Relaxed structures: CdZnO2

In CdZnO2, every O atom was replaced by S or Se. Each began in the structure of CdZnO2, and the atoms and the lattice relaxed within its symmetry.

CdZnO2 (P3m1), relaxed in PBEsol (VASP):
{"group": "P3m1", "cell": {"a": 3.38, "c": 5.636}, "sites": [["Cd", "1b", "1/3", "2/3", 0.511], ["O", "1a", 0, 0, 0.3465], ["O", "1b", "1/3", "2/3", 0.9008], ["Zn", "1a", 0, 0, 0.0024]]}

CdZnO2 (P3m1), relaxed in rSCAN (GPAW):
{"group": "P3m1", "cell": {"a": 3.372, "c": 5.621}, "sites": [["Cd", "1b", "1/3", "2/3", 0.5103], ["O", "1a", 0, 0, 0.3468], ["O", "1b", "1/3", "2/3", 0.9007], ["Zn", "1a", 0, 0, 0.0029]]}

CdZnS2 (P3m1), relaxed in rSCAN (GPAW):
{"group": "P3m1", "cell": {"a": 3.955, "c": 6.566}, "sites": [["Cd", "1b", "1/3", "2/3", 0.509], ["S", "1a", 0, 0, 0.3555], ["S", "1b", "1/3", "2/3", 0.894], ["Zn", "1a", 0, 0, 0.0021]]}

CdZnSe2 (P3m1), relaxed in rSCAN (GPAW):
{"group": "P3m1", "cell": {"a": 4.146, "c": 6.875}, "sites": [["Cd", "1b", "1/3", "2/3", 0.5087], ["Se", "1a", 0, 0, 0.3574], ["Se", "1b", "1/3", "2/3", 0.8929], ["Zn", "1a", 0, 0, 0.0017]]}
